Relaxed structures: ScPdAuAg

One point defect at a time was put into ScPdAuAg: Au-on-Sc antisite; Ag vacancy; Sc-on-Au antisite. The perfect cell has 32 atoms. Its lattice was held, and the atoms relaxed.

ScPdAuAg (I-4m2), relaxed in r2SCAN:
{"group": "I-4m2", "cell": {"a": 4.066, "c": 8.223}, "sites": [["Ag", "2b", 0, 0, 0.5], ["Au", "2d", 0, 0.5, 0.75], ["Pd", "2c", 0, 0.5, 0.25], ["Sc", "2a", 0, 0, 0]]}

ScPdAuAg (I-4m2), relaxed in PBEsol:
{"group": "I-4m2", "cell": {"a": 4.021, "c": 8.184}, "sites": [["Ag", "2b", 0, 0, 0.5], ["Au", "2d", 0, 0.5, 0.75], ["Pd", "2c", 0, 0.5, 0.25], ["Sc", "2a", 0, 0, 0]]}

A neutral Au-on-Sc antisite in ScPdAuAg (I-4m2), 32-atom cell, relaxed in r2SCAN:
{"group": "P-4m2", "cell": {"a": 8.132, "c": 8.223}, "sites": [["Ag", "1c", 0.5, 0.5, 0.5], ["Ag", "1d", 0, 0, 0.5], ["Ag", "2g", 0, 0.5, 0.4994], ["Ag", "4h", 0.2476, 0.2476, 0], ["Au", "1a", 0, 0, 0], ["Au", "4j", 0, 0.2485, 0.2533], ["Au", "4k", 0.2506, 0.5, 0.7511], ["Pd", "4j", 0, 0.2503, 0.7436], ["Pd", "4k", 0.2501, 0.5, 0.249], ["Sc", "1b", 0.5, 0.5, 0], ["Sc", "2g", 0, 0.5, 0.0007], ["Sc", "4i", 0.2502, 0.2502, 0.5]]}

A neutral Au-on-Sc antisite in ScPdAuAg (I-4m2), 32-atom cell, relaxed in PBEsol:
{"group": "P-4m2", "cell": {"a": 8.042, "c": 8.184}, "sites": [["Ag", "1c", 0.5, 0.5, 0.5], ["Ag", "1d", 0, 0, 0.5], ["Ag", "2g", 0, 0.5, 0.4992], ["Ag", "4h", 0.2481, 0.2481, 0], ["Au", "1a", 0, 0, 0], ["Au", "4j", 0, 0.2483, 0.2527], ["Au", "4k", 0.2506, 0.5, 0.7509], ["Pd", "4j", 0, 0.2502, 0.7443], ["Pd", "4k", 0.25, 0.5, 0.2493], ["Sc", "1b", 0.5, 0.5, 0], ["Sc", "2g", 0, 0.5, 0.0006], ["Sc", "4i", 0.2501, 0.2501, 0.5]]}

A neutral Ag vacancy in ScPdAuAg (I-4m2), 32-atom cell, relaxed in r2SCAN:
{"group": "P-4m2", "cell": {"a": 8.132, "c": 8.223}, "sites": [["Ag", "1c", 0.5, 0.5, 0.5], ["Ag", "2g", 0, 0.5, 0.4991], ["Ag", "4h", 0.2513, 0.2513, 0], ["Au", "4j", 0, 0.246, 0.2503], ["Au", "4k", 0.2495, 0.5, 0.7471], ["Pd", "4j", 0, 0.2486, 0.751], ["Pd", "4k", 0.2486, 0.5, 0.2507], ["Sc", "1a", 0, 0, 0], ["Sc", "1b", 0.5, 0.5, 0], ["Sc", "2g", 0, 0.5, 0.9997], ["Sc", "4i", 0.2407, 0.2407, 0.5]]}

A neutral Ag vacancy in ScPdAuAg (I-4m2), 32-atom cell, relaxed in PBEsol:
{"group": "P-4m2", "cell": {"a": 8.042, "c": 8.184}, "sites": [["Ag", "1c", 0.5, 0.5, 0.5], ["Ag", "2g", 0, 0.5, 0.4992], ["Ag", "4h", 0.2514, 0.2514, 0], ["Au", "4j", 0, 0.2462, 0.2499], ["Au", "4k", 0.2496, 0.5, 0.7471], ["Pd", "4j", 0, 0.2488, 0.7514], ["Pd", "4k", 0.2486, 0.5, 0.251], ["Sc", "1a", 0, 0, 0], ["Sc", "1b", 0.5, 0.5, 0], ["Sc", "2g", 0, 0.5, 0.9997], ["Sc", "4i", 0.2407, 0.2407, 0.5]]}

A neutral Sc-on-Au antisite in ScPdAuAg (I-4m2), 32-atom cell, relaxed in r2SCAN:
{"group": "P-4m2", "cell": {"a": 8.132, "c": 8.223}, "sites": [["Ag", "4j", 0, 0.2439, 0.2459], ["Ag", "4k", 0.2567, 0.5, 0.7475], ["Au", "1a", 0, 0, 0], ["Au", "2g", 0, 0.5, 0.0015], ["Au", "4i", 0.2462, 0.2462, 0.5], ["Pd", "1c", 0.5, 0.5, 0.5], ["Pd", "1d", 0, 0, 0.5], ["Pd", "2g", 0, 0.5, 0.5028], ["Pd", "4h", 0.2571, 0.2571, 0], ["Sc", "1b", 0.5, 0.5, 0], ["Sc", "4j", 0, 0.2538, 0.7552], ["Sc", "4k", 0.2365, 0.5, 0.2647]]}

A neutral Sc-on-Au antisite in ScPdAuAg (I-4m2), 32-atom cell, relaxed in PBEsol:
{"group": "P-4m2", "cell": {"a": 8.042, "c": 8.184}, "sites": [["Ag", "4j", 0, 0.2443, 0.2467], ["Ag", "4k", 0.2561, 0.5, 0.7482], ["Au", "1a", 0, 0, 0], ["Au", "2g", 0, 0.5, 0.0011], ["Au", "4i", 0.247, 0.247, 0.5], ["Pd", "1c", 0.5, 0.5, 0.5], ["Pd", "1d", 0, 0, 0.5], ["Pd", "2g", 0, 0.5, 0.5021], ["Pd", "4h", 0.2558, 0.2558, 0], ["Sc", "1b", 0.5, 0.5, 0], ["Sc", "4j", 0, 0.2534, 0.7542], ["Sc", "4k", 0.2371, 0.5, 0.2631]]}
